Crystal record: PrLaNi5Ga (Cmcm)

The starting structure is that of La2Zn5Sn (Cmcm), with the La on one of its sites replaced by Pr, Zn replaced by Ni, and Sn replaced by Ga.

Method
VASP relaxed the atoms and the lattice in PBE, with PBE PAW potentials (Ni_pv, Ga_d, La, Pr_3), a 520 eV cutoff, Gaussian smearing of 0.1 eV and 7×7×3 k-points along the computed cell's own vectors. The spins are collinear and spin–orbit coupling is left out, so no moment has an orbital part. An atom's moment is the part within a sphere round it, so the atoms' moments needn't add up to the cell's.

Computing times, on virtual CPUs of a shared server
Method | k-points | Work | Runs | Total CPU time
PBE (VASP) | 7×7×3 | 1 cell of 16 atoms, relaxed | 5 | 11 h
A total includes any relaxation, mostly from another method's geometry, and further runs for band edges, spin states, other properties or references, whose cells and meshes can differ.

A machine-learned potential finds that the relaxed structure, once disturbed, distorts and gains about 11 meV per atom or more. The 4f electrons of Pr are frozen in the core, as in Pr³⁺, so no computed moment includes theirs. By Hund's rules the free ion has 3.2 μB, from spin and orbit together, and a crystal's field can lower that. The PBE formation energy is against the pure elements, each relaxed by the same method, and has no fitted corrections. In a test on known compounds, such values lay typically 0.05 eV per atom from measured enthalpies, and over 0.18 in one case of ten. It doesn't show whether the crystal is stable against other compounds.

Results
Net spin moment of the 16-atom cell, without the 4f electrons of Pr: PBE gives 0.00 μB
Formation energy: PBE gives −0.286 eV/atom
Volume: PBE gives 17.27 Å³ per atom

In PBE the state given has no atom with a moment of 0.1 μB or more, and no gap or one of under 0.1 eV. Its spins started with sizes of 1.5 μB on Ni. The crystal was first relaxed from a start with parallel spins, and two other patterns of signs were then tried at that geometry. Both ended with much the same moments as the first. An order that wasn't tried may lie lower. The relaxation kept the symmetry of the atoms and their starting spins. Any distortions of under 0.02 Å were then averaged out.

Structure
The crystal is orthorhombic, Cmcm (No. 63), with a = 4.075 Å, b = 15.595 Å, c = 8.696 Å. These and the sites are of the conventional cell, and the computed one has 16 atoms.

Element | Site | Position | Spin moment in PBE, without the 4f electrons of Pr (μB)
Ni | 8f | 0, 0.1693, 0.1151 | 0.00
Ni | 8f | 0, 0.3489, 0.0233 | 0.00
Ni | 4c | 0, 0.5957, 1/4 | 0.00
Ga | 4c | 0, 0.4393, 1/4 | 0.00
La | 4c | 0, 0.2165, 3/4 | 0.00
Pr | 4a | 0, 0, 0 | 0.00